Tetragonal CsNa3La2Ru2O12 from first principles

CsNa3La2Ru2O12 was modelled from K2LaRuO6 (Fm-3m) by replacing K by Cs, then replacing 75% of the Cs by Na in an ordered pattern.

Method
We optimised the atoms and lattice with plane-wave r2SCAN in VASP, keeping the symmetry. For comparison we relaxed it with the machine-learned potential SevenNet-l3i5.

Computing times, on virtual CPUs of a shared Intel Xeon server
Method | k-points | One run
r2SCAN (VASP) | 5×5×4 | not given
SevenNet-l3i5 | n/a | 1 s on 1 CPU
PBEsol+DMFT (w2dynamics) | 6×6×4 | 19 min on 8 CPUs
One run is the wall time to compute the 20-atom cell from scratch, at fixed geometry with those k-points, plus any analysis of its bands, orbitals and charges, which differs between methods. DMFT's k-points and times are for primitive cells, which can have fewer atoms, and one run covers its bands and all the iterations of its loop.

A machine-learned potential finds that this structure, once disturbed, distorts and gains at least 19 meV per atom. The density of states is a broadened average over interpolated bands, and can be 20% or more from the value at the Fermi level itself.

Properties
Property | r2SCAN | SevenNet-l3i5
Formation energy (eV/atom) | −1.802 | −1.586
Volume per atom (Å³) | 15.21 | 15.71
Density of states within 0.4 eV of E_F (states/eV per atom) | 0.47 | n/a

It has no band gap in r2SCAN, and the states at the Fermi level are mainly Ru d and O p. Dynamical mean-field theory (PBEsol+DMFT in w2dynamics; U = 4.8 eV and J = 0.62 eV on Ru d; a static U of 8 eV on O p; no 4f states) describes the paramagnet at 600 K. Such results depend on U and J, and some true Mott insulators stay metals. The paramagnet is a Fermi liquid. It has a mass enhancement of 1.3 and no large unscreened d moment.

Stability
At 0 K, SevenNet-l3i5 finds it unstable, with imaginary vibration at the zone centre (down to 123i cm⁻¹).

Structure
The crystal is tetragonal (P-4m2). Its primitive cell in extended XYZ format, in Å:
20
Lattice="4.235 0 4.235 4.235 0 -4.235 0 8.482 0" pbc="T T T"
O 6.593 4.145 0.015
O 2.358 0.096 -0.015
O 1.877 4.145 -0.015
O 6.112 0.096 0.015
O 0 2.295 0
O 4.235 6.684 0
O 0 6.039 0
O 4.235 1.946 0
O 4.25 4.145 2.358
O 4.22 0.096 -1.877
O 4.22 4.145 -2.358
O 4.25 0.096 1.877
Na 2.118 2.121 2.118
Na 2.118 6.362 -2.118
Na 2.118 2.121 -2.118
Cs 2.118 6.362 2.118
Ru 0 4.15 0
Ru 4.235 0.091 0
La 0 8.456 0
La 4.235 4.267 0